Relaxed structures: MgZnO2

A uniaxial stress strained MgZnO2 along [0001]. Positive strain is tensile. The atoms and the rest of the lattice relaxed, so that the only stress is the imposed one.

MgZnO2 (P3m1), -1.6% uniaxial strain along [0001], relaxed in PBE (VASP):
{"group": "P3m1", "cell": {"a": 3.316, "c": 5.124}, "sites": [["Mg", "1a", 0, 0, 0.9914], ["O", "1a", 0, 0, 0.3816], ["O", "1b", "1/3", "2/3", 0.8896], ["Zn", "1b", "1/3", "2/3", 0.4981]]}

MgZnO2 (P3m1), -0.8% uniaxial strain along [0001], relaxed in PBE (VASP):
{"group": "P3m1", "cell": {"a": 3.308, "c": 5.166}, "sites": [["Mg", "1a", 0, 0, 0.9928], ["O", "1a", 0, 0, 0.3801], ["O", "1b", "1/3", "2/3", 0.8882], ["Zn", "1b", "1/3", "2/3", 0.4995]]}

MgZnO2 (P3m1), +0.8% uniaxial strain along [0001], relaxed in PBE (VASP):
{"group": "P3m1", "cell": {"a": 3.292, "c": 5.249}, "sites": [["Mg", "1a", 0, 0, 0.9952], ["O", "1a", 0, 0, 0.3775], ["O", "1b", "1/3", "2/3", 0.8856], ["Zn", "1b", "1/3", "2/3", 0.5023]]}

MgZnO2 (P3m1), +1.6% uniaxial strain along [0001], relaxed in PBE (VASP):
{"group": "P3m1", "cell": {"a": 3.284, "c": 5.291}, "sites": [["Mg", "1a", 0, 0, 0.9963], ["O", "1a", 0, 0, 0.3762], ["O", "1b", "1/3", "2/3", 0.8845], ["Zn", "1b", "1/3", "2/3", 0.5036]]}

MgZnO2 (P3m1), +1.6% uniaxial strain along [0001], other dimensions held, relaxed in PBE (VASP):
{"group": "P3m1", "cell": {"a": 3.3, "c": 5.291}, "sites": [["Mg", "1a", 0, 0, 0.9958], ["O", "1a", 0, 0, 0.3769], ["O", "1b", "1/3", "2/3", 0.8849], ["Zn", "1b", "1/3", "2/3", 0.503]]}
